Computed properties of TaNb3TiN5 (P3m1)

This crystal was modelled from TaNb3VN5 (P3m1; itself made from NbN by substitution) by replacing V by Ti.

How was it computed?
Our DFT code relaxed the cell in PBEsol, with our DFT code's soft PAW datasets, plane waves to 420 eV, Gaussian smearing of 0.1 eV. A copy was also relaxed with the machine-learned potential PET-OMat-S.

Computing times, on virtual CPUs of a shared AMD EPYC server
Method | k-points | One run
PBEsol (our DFT code) | 12×12×2 | 35 s on 1 CPU
r2SCAN (our DFT code) | 12×12×2 | 47 s on 1 CPU
TM (VASP) | 12×12×2 | not given
HSE06 (our DFT code) | 11×11×2 | 48 s on 4 CPUs
PET-OMat-S | n/a | under 1 s on 1 CPU
One run is the wall time to compute the 10-atom cell from scratch, at fixed geometry with those k-points, plus any analysis of its bands, orbitals and charges, which differs between methods.

The resistivity is only the part that phonons cause in a perfect, ordered crystal, by the Boltzmann equation with harmonic phonons and no thermal expansion. In tests, half of 74 compounds measured 1.1 to 2 times r2SCAN's value, or 1.2 to 2.1 times PBEsol's, in part from their defects. A quarter measured more, carbides often several times as much, and a few about a third less than was computed. Spin-orbit coupling is left out, and can matter with Ta: in tests with Ta, W, Re, Ir and Pt, leaving it out put the resistivity 4 to 36% low. The mean over directions is the inverse of the mean conductivity, and is near a polycrystal's value.

Where are the atoms?
The crystal is trigonal (P3m1). Its primitive cell in extended XYZ format, in Å:
10
Lattice="2.9223 0 0 -1.4612 2.5308 0 0 0 14.1057" pbc="T T T"
N 1.461 0.844 0.002
N 1.461 0.844 2.854
N 1.461 0.844 5.688
N 1.461 0.844 8.423
N 1.461 0.844 11.245
Ti 0 0 7.047
Nb 0 0 1.433
Nb 0 0 4.295
Nb 0 0 12.678
Ta 0 0 9.81

What is known of its stability?
At 0 K, PBEsol finds no imaginary vibration in a supercell of 500 atoms.

What does the calculation predict?
Method | Formation energy (eV/atom) | Volume per atom (Å³) | Resistivity from phonons at 300 K (mean over directions), in μΩ cm | Bulk modulus (GPa)
PBEsol | −1.389 | 10.43 | 36.5 | 328
PET-OMat-S | −1.243 | 10.84 | n/a | 305

It has no band gap in PBEsol, and the states at the Fermi level are mainly Ti d and Nb d. It has none in HSE06 either. r2SCAN in our DFT code disagrees on the resistivity from phonons at 300 K (mean over directions), giving 55.7 μΩ cm.